Crystal record: Ag2TaPO6 (P-1)

This crystal was built from Ag2VAsO6 (P-1) by replacing V by Ta, then replacing As by P.

Method
Our DFT code relaxed the cell in r2SCAN, with our DFT code's soft PAW datasets, plane waves to 500 eV, Gaussian smearing of 0.02 eV. That geometry also served for G0W0@r2SCAN (VASP). A copy was also relaxed with PBEsol (our DFT code).

Computing times, on virtual CPUs of a shared AMD EPYC server
Method | k-points | One run
r2SCAN (our DFT code) | 4×3×3 | 79 s on 1 CPU
PBEsol (our DFT code) | 4×3×3 | 55 s on 1 CPU
TASK (GPAW) | 4×3×3 | not given
r2SCAN (our DFT code, second run) | 4×3×3 | 49 s on 1 CPU
HSE06 (our DFT code) | 2×2×2 | 66 s on 1 CPU
HSE12s (our DFT code) | 2×2×2 | 72 s on 1 CPU
G0W0@r2SCAN (VASP) | 3×2×2 | not given
One run is the wall time to compute the 20-atom cell from scratch, at fixed geometry with those k-points, plus any analysis of its bands, orbitals and charges, which differs between methods.

The G0W0@r2SCAN gap is rough, as its basis and k-mesh aren't fully converged. The formation energy's elemental references include orthorhombic P.

Structure
Triclinic, P-1 (No. 2), with a = 6.441 Å, b = 6.496 Å, c = 7.200 Å, α = 115.0°, β = 90.1°, γ = 93.0°
O 2i (0.198, 0.020, 0.538), 2i (0.023, 0.195, 0.267), 2i (0.303, 0.847, 0.114), 2i (0.161, 0.234, 0.958), 2i (0.371, 0.400, 0.291), 2i (0.040, 0.574, 0.260)
Ta 2i (0.077, 0.886, 0.266)
P 2i (0.153, 0.352, 0.194)
Ag 2i (0.616, 0.119, 0.211), 2i (0.433, 0.295, 0.636)

Ta has 6 O at 1.79 to 2.21 Å; P has 4 O at 1.52 to 1.54 Å.

Stability
At 0 K, r2SCAN finds no imaginary vibration at the zone centre.

Properties
Property | r2SCAN | G0W0@r2SCAN | PBEsol
Band gap (eV) | 2.51 | 4.08 | 1.97
Formation energy (eV/atom) | −1.999 | n/a | −1.822
Volume per atom (Å³) | 13.62 | n/a | 13.57
Mean static permittivity | 12.8 | n/a | 13.4
Bulk modulus (GPa) | n/a | n/a | 71
Harmonic-mean electron mass (m_e) | 0.640 | n/a | 0.634

In r2SCAN the gap is indirect; the valence edge is mainly Ag d and O p.